Relaxed structures: C20H13Br2P

In C20H13Br2P, every P atom was replaced by N, As or Sb. Each began in the structure of C20H13Br2P, and the atoms and the lattice relaxed within its symmetry.

C20H13Br2P (P-1), relaxed in rVV10:
{"group": "P-1", "cell": {"a": 9.481, "b": 10.01, "c": 10.266, "alpha": 100.44, "beta": 108.31, "gamma": 109.95}, "sites": [["Br", "2i", 0.0266, 0.691, 0.4948], ["Br", "2i", 0.2346, 0.615, 0.8419], ["C", "2i", 0.0113, 0.7066, 0.025], ["C", "2i", 0.0542, 0.8381, 0.9875], ["C", "2i", 0.0819, 0.9784, 0.6655], ["C", "2i", 0.0987, 0.7092, 0.1639], ["C", "2i", 0.1563, 0.8816, 0.648], ["C", "2i", 0.1728, 0.1189, 0.7732], ["C", "2i", 0.1836, 0.9715, 0.0888], ["C", "2i", 0.2281, 0.8429, 0.2662], ["C", "2i", 0.2715, 0.9748, 0.2291], ["C", "2i", 0.3025, 0.49, 0.3346], ["C", "2i", 0.3028, 0.3577, 0.3612], ["C", "2i", 0.321, 0.9206, 0.737], ["C", "2i", 0.3368, 0.1611, 0.8627], ["C", "2i", 0.3854, 0.6959, 0.7572], ["C", "2i", 0.4041, 0.8221, 0.7201], ["C", "2i", 0.4069, 0.3012, 0.3266], ["C", "2i", 0.4077, 0.5669, 0.276], ["C", "2i", 0.4097, 0.0633, 0.8443], ["C", "2i", 0.4859, 0.4875, 0.7569], ["C", "2i", 0.4867, 0.6209, 0.7323], ["H", "2i", 0.0128, 0.1637, 0.1211], ["H", "2i", 0.0455, 0.0548, 0.4054], ["H", "2i", 0.0656, 0.6076, 0.1941], ["H", "2i", 0.0911, 0.3969, 0.054], ["H", "2i", 0.1146, 0.1943, 0.7863], ["H", "2i", 0.2168, 0.0731, 0.0586], ["H", "2i", 0.2217, 0.5342, 0.3629], ["H", "2i", 0.2242, 0.3018, 0.411], ["H", "2i", 0.2961, 0.8449, 0.3748], ["H", "2i", 0.4014, 0.4262, 0.7992], ["H", "2i", 0.4083, 0.2699, 0.9477], ["H", "2i", 0.4086, 0.6711, 0.2579], ["H", "2i", 0.4626, 0.9038, 0.0854], ["P", "2i", 0.4492, 0.1449, 0.3673]]}

C20H13Br2N (P-1), relaxed in rVV10:
{"group": "P-1", "cell": {"a": 9.11, "b": 9.665, "c": 11.17, "alpha": 102.05, "beta": 110.22, "gamma": 107.83}, "sites": [["Br", "2i", 0.379, 0.8492, 0.2569], ["Br", "2i", 0.4451, 0.7447, 0.5416], ["C", "2i", 0.0094, 0.6388, 0.7249], ["C", "2i", 0.0168, 0.2402, 0.0361], ["C", "2i", 0.0223, 0.954, 0.3236], ["C", "2i", 0.0281, 0.8282, 0.3644], ["C", "2i", 0.0589, 0.8603, 0.9082], ["C", "2i", 0.064, 0.4609, 0.2175], ["C", "2i", 0.0731, 0.7993, 0.7892], ["C", "2i", 0.0767, 0.4009, 0.0981], ["C", "2i", 0.112, 0.2713, 0.6233], ["C", "2i", 0.1278, 0.0211, 0.7038], ["C", "2i", 0.2599, 0.2449, 0.6483], ["C", "2i", 0.2683, 0.1177, 0.688], ["C", "2i", 0.3305, 0.9227, 0.7502], ["C", "2i", 0.3924, 0.0532, 0.7188], ["C", "2i", 0.4114, 0.8205, 0.7952], ["C", "2i", 0.4284, 0.8004, 0.9202], ["C", "2i", 0.4397, 0.3773, 0.112], ["C", "2i", 0.4526, 0.359, 0.2355], ["C", "2i", 0.4714, 0.7368, 0.7184], ["C", "2i", 0.4999, 0.2979, 0.0344], ["H", "2i", 0.0215, 0.5934, 0.6325], ["H", "2i", 0.0259, 0.1934, 0.9425], ["H", "2i", 0.1032, 0.3687, 0.5913], ["H", "2i", 0.1104, 0.5857, 0.2658], ["H", "2i", 0.1138, 0.986, 0.9587], ["H", "2i", 0.1323, 0.0323, 0.3171], ["H", "2i", 0.133, 0.4795, 0.0534], ["H", "2i", 0.146, 0.81, 0.3921], ["H", "2i", 0.3656, 0.3191, 0.6349], ["H", "2i", 0.3824, 0.4534, 0.0765], ["H", "2i", 0.3836, 0.8633, 0.9821], ["H", "2i", 0.4053, 0.4197, 0.2966], ["H", "2i", 0.4885, 0.3105, 0.9375], ["N", "2i", 0.1669, 0.9038, 0.7414]]}

C20H13Br2N (P-1), relaxed in r2SCAN+D3(BJ):
{"group": "P-1", "cell": {"a": 9.127, "b": 9.753, "c": 11.146, "alpha": 100.67, "beta": 109.71, "gamma": 108.59}, "sites": [["Br", "2i", 0.3811, 0.8595, 0.2619], ["Br", "2i", 0.4336, 0.7361, 0.5465], ["C", "2i", 0.0154, 0.6392, 0.7265], ["C", "2i", 0.0164, 0.9576, 0.3227], ["C", "2i", 0.0201, 0.8327, 0.364], ["C", "2i", 0.0304, 0.2541, 0.0449], ["C", "2i", 0.0495, 0.8493, 0.9027], ["C", "2i", 0.0627, 0.4634, 0.2195], ["C", "2i", 0.0729, 0.7953, 0.7888], ["C", "2i", 0.0854, 0.4105, 0.1055], ["C", "2i", 0.1205, 0.2661, 0.6236], ["C", "2i", 0.1317, 0.0177, 0.7048], ["C", "2i", 0.2662, 0.2395, 0.6483], ["C", "2i", 0.2721, 0.1127, 0.6876], ["C", "2i", 0.3307, 0.9199, 0.7517], ["C", "2i", 0.3942, 0.0484, 0.7186], ["C", "2i", 0.4097, 0.8195, 0.7991], ["C", "2i", 0.4288, 0.8037, 0.9253], ["C", "2i", 0.4425, 0.3723, 0.1024], ["C", "2i", 0.4586, 0.3589, 0.2275], ["C", "2i", 0.4658, 0.7342, 0.7237], ["C", "2i", 0.4997, 0.2916, 0.0263], ["H", "2i", 0.0358, 0.5999, 0.6386], ["H", "2i", 0.0469, 0.2129, 0.9553], ["H", "2i", 0.1002, 0.9717, 0.952], ["H", "2i", 0.1047, 0.5848, 0.2664], ["H", "2i", 0.1139, 0.3635, 0.5923], ["H", "2i", 0.126, 0.0346, 0.3151], ["H", "2i", 0.136, 0.814, 0.3912], ["H", "2i", 0.145, 0.4914, 0.0635], ["H", "2i", 0.3728, 0.3135, 0.6354], ["H", "2i", 0.3847, 0.4456, 0.0644], ["H", "2i", 0.386, 0.8677, 0.9857], ["H", "2i", 0.4136, 0.4204, 0.2875], ["H", "2i", 0.4861, 0.3007, 0.9284], ["N", "2i", 0.1693, 0.9021, 0.7439]]}

C20H13Br2As (P-1), relaxed in rVV10:
{"group": "P-1", "cell": {"a": 9.621, "b": 10.038, "c": 10.048, "alpha": 100.77, "beta": 106.6, "gamma": 109.81}, "sites": [["As", "2i", 0.4416, 0.1405, 0.3866], ["Br", "2i", 0.0337, 0.6842, 0.5006], ["Br", "2i", 0.2506, 0.6226, 0.8533], ["C", "2i", 0.0067, 0.7085, 0.0169], ["C", "2i", 0.055, 0.8425, 0.9843], ["C", "2i", 0.0859, 0.9745, 0.6635], ["C", "2i", 0.0862, 0.7029, 0.1543], ["C", "2i", 0.1596, 0.8776, 0.647], ["C", "2i", 0.1731, 0.1162, 0.7676], ["C", "2i", 0.1816, 0.971, 0.0892], ["C", "2i", 0.2128, 0.8315, 0.26], ["C", "2i", 0.2605, 0.9658, 0.2278], ["C", "2i", 0.2997, 0.496, 0.3321], ["C", "2i", 0.3008, 0.3674, 0.3673], ["C", "2i", 0.3203, 0.9176, 0.7328], ["C", "2i", 0.3327, 0.1587, 0.855], ["C", "2i", 0.3943, 0.6998, 0.7577], ["C", "2i", 0.4009, 0.5642, 0.2652], ["C", "2i", 0.4014, 0.3067, 0.3331], ["C", "2i", 0.4041, 0.8212, 0.7153], ["C", "2i", 0.4051, 0.0611, 0.8373], ["C", "2i", 0.4954, 0.6243, 0.7335], ["C", "2i", 0.496, 0.495, 0.7673], ["H", "2i", 0.0062, 0.1532, 0.1233], ["H", "2i", 0.0384, 0.0598, 0.4052], ["H", "2i", 0.0486, 0.5993, 0.1809], ["H", "2i", 0.0937, 0.3907, 0.0647], ["H", "2i", 0.1156, 0.1918, 0.7798], ["H", "2i", 0.2183, 0.0748, 0.0629], ["H", "2i", 0.2208, 0.5433, 0.3594], ["H", "2i", 0.2243, 0.3177, 0.4226], ["H", "2i", 0.2736, 0.8271, 0.3677], ["H", "2i", 0.4008, 0.6648, 0.2391], ["H", "2i", 0.4012, 0.268, 0.9381], ["H", "2i", 0.4149, 0.4404, 0.8165], ["H", "2i", 0.4704, 0.9052, 0.0944]]}

C20H13Br2As (P-1), relaxed in r2SCAN+D3(BJ):
{"group": "P-1", "cell": {"a": 9.577, "b": 10.033, "c": 10.177, "alpha": 100.56, "beta": 107.03, "gamma": 109.92}, "sites": [["As", "2i", 0.4431, 0.1411, 0.3819], ["Br", "2i", 0.0362, 0.6895, 0.5018], ["Br", "2i", 0.2501, 0.6236, 0.8495], ["C", "2i", 0.0094, 0.7107, 0.0199], ["C", "2i", 0.0574, 0.844, 0.9876], ["C", "2i", 0.0873, 0.9746, 0.6651], ["C", "2i", 0.0888, 0.7058, 0.1556], ["C", "2i", 0.1609, 0.8786, 0.6481], ["C", "2i", 0.1746, 0.1143, 0.7697], ["C", "2i", 0.1837, 0.9724, 0.0912], ["C", "2i", 0.215, 0.8342, 0.2601], ["C", "2i", 0.2625, 0.9678, 0.2282], ["C", "2i", 0.3024, 0.4941, 0.332], ["C", "2i", 0.3029, 0.3654, 0.3651], ["C", "2i", 0.3215, 0.9177, 0.734], ["C", "2i", 0.3342, 0.1561, 0.8567], ["C", "2i", 0.3932, 0.6999, 0.7576], ["C", "2i", 0.4031, 0.3054, 0.3311], ["C", "2i", 0.4039, 0.5632, 0.2674], ["C", "2i", 0.405, 0.8217, 0.7166], ["C", "2i", 0.4065, 0.0594, 0.8387], ["C", "2i", 0.4935, 0.4952, 0.765], ["C", "2i", 0.4935, 0.6244, 0.7332], ["H", "2i", 0.0034, 0.1521, 0.1186], ["H", "2i", 0.0369, 0.0589, 0.4035], ["H", "2i", 0.0516, 0.6028, 0.1818], ["H", "2i", 0.0906, 0.3884, 0.0608], ["H", "2i", 0.117, 0.189, 0.7825], ["H", "2i", 0.2206, 0.0756, 0.0653], ["H", "2i", 0.2241, 0.541, 0.3593], ["H", "2i", 0.2264, 0.3149, 0.4186], ["H", "2i", 0.276, 0.8303, 0.3663], ["H", "2i", 0.4028, 0.2639, 0.9398], ["H", "2i", 0.4043, 0.664, 0.2432], ["H", "2i", 0.4122, 0.4399, 0.8124], ["H", "2i", 0.4692, 0.908, 0.0933]]}

C20H13Br2Sb (P-1), relaxed in rVV10 (doubtful: it relaxed to a cell whose proportions differ from the given one's by over 8%):
{"group": "P-1", "cell": {"a": 9.725, "b": 9.843, "c": 10.136, "alpha": 109.31, "beta": 101.33, "gamma": 104.05}, "sites": [["Br", "2i", 0.1324, 0.7317, 0.3635], ["Br", "2i", 0.4873, 0.9549, 0.3221], ["C", "2i", 0.0084, 0.0037, 0.7121], ["C", "2i", 0.017, 0.9441, 0.1517], ["C", "2i", 0.0927, 0.1772, 0.9685], ["C", "2i", 0.1431, 0.0741, 0.6953], ["C", "2i", 0.1559, 0.6736, 0.8448], ["C", "2i", 0.1728, 0.6015, 0.9416], ["C", "2i", 0.2191, 0.4942, 0.4923], ["C", "2i", 0.229, 0.2469, 0.9528], ["C", "2i", 0.24, 0.8267, 0.8879], ["C", "2i", 0.2428, 0.5959, 0.2935], ["C", "2i", 0.2487, 0.3948, 0.5571], ["C", "2i", 0.253, 0.1953, 0.8155], ["C", "2i", 0.2659, 0.4958, 0.3701], ["C", "2i", 0.2724, 0.6802, 0.0853], ["C", "2i", 0.2924, 0.5952, 0.1785], ["C", "2i", 0.3263, 0.2978, 0.5018], ["C", "2i", 0.3385, 0.908, 0.0299], ["C", "2i", 0.3421, 0.3953, 0.3131], ["C", "2i", 0.3529, 0.8351, 0.1265], ["C", "2i", 0.3738, 0.299, 0.38], ["H", "2i", 0.0716, 0.2161, 0.0742], ["H", "2i", 0.0759, 0.6098, 0.7357], ["H", "2i", 0.0767, 0.0925, 0.3801], ["H", "2i", 0.108, 0.4817, 0.907], ["H", "2i", 0.1224, 0.9984, 0.1387], ["H", "2i", 0.161, 0.5716, 0.537], ["H", "2i", 0.1641, 0.033, 0.5897], ["H", "2i", 0.2112, 0.3939, 0.6515], ["H", "2i", 0.2287, 0.8838, 0.8128], ["H", "2i", 0.3511, 0.2213, 0.5528], ["H", "2i", 0.3587, 0.248, 0.8019], ["H", "2i", 0.4035, 0.0278, 0.0656], ["H", "2i", 0.4358, 0.2242, 0.3393], ["Sb", "2i", 0.4133, 0.4297, 0.1336]]}

C20H13Br2Sb (P-1), relaxed in r2SCAN+D3(BJ):
{"group": "P-1", "cell": {"a": 9.816, "b": 9.829, "c": 10.118, "alpha": 100.94, "beta": 109.37, "gamma": 104.6}, "sites": [["Br", "2i", 0.0479, 0.5148, 0.6824], ["Br", "2i", 0.2702, 0.8638, 0.6359], ["C", "2i", 0.0058, 0.0113, 0.7133], ["C", "2i", 0.0577, 0.9853, 0.8486], ["C", "2i", 0.0759, 0.1452, 0.6975], ["C", "2i", 0.0943, 0.6645, 0.9702], ["C", "2i", 0.1669, 0.6493, 0.8742], ["C", "2i", 0.1759, 0.7633, 0.1104], ["C", "2i", 0.1784, 0.0934, 0.9687], ["C", "2i", 0.1966, 0.2537, 0.8177], ["C", "2i", 0.248, 0.229, 0.954], ["C", "2i", 0.2995, 0.3267, 0.5004], ["C", "2i", 0.3, 0.3716, 0.3778], ["C", "2i", 0.3216, 0.7295, 0.9145], ["C", "2i", 0.329, 0.8468, 0.1525], ["C", "2i", 0.3959, 0.34, 0.3117], ["C", "2i", 0.3966, 0.2518, 0.5573], ["C", "2i", 0.4006, 0.8291, 0.0565], ["C", "2i", 0.4044, 0.7573, 0.7061], ["C", "2i", 0.4065, 0.7093, 0.8219], ["C", "2i", 0.4955, 0.2222, 0.4934], ["C", "2i", 0.4961, 0.2661, 0.3702], ["H", "2i", 0.0037, 0.8806, 0.8607], ["H", "2i", 0.0252, 0.4003, 0.0647], ["H", "2i", 0.0351, 0.1665, 0.5927], ["H", "2i", 0.0899, 0.0726, 0.379], ["H", "2i", 0.119, 0.7754, 0.1848], ["H", "2i", 0.2173, 0.0719, 0.0736], ["H", "2i", 0.2235, 0.3515, 0.551], ["H", "2i", 0.2254, 0.4316, 0.3359], ["H", "2i", 0.2491, 0.3587, 0.8049], ["H", "2i", 0.3931, 0.9268, 0.2603], ["H", "2i", 0.3964, 0.2169, 0.6526], ["H", "2i", 0.427, 0.8337, 0.4606], ["H", "2i", 0.4797, 0.1067, 0.9099], ["Sb", "2i", 0.4307, 0.408, 0.1335]]}
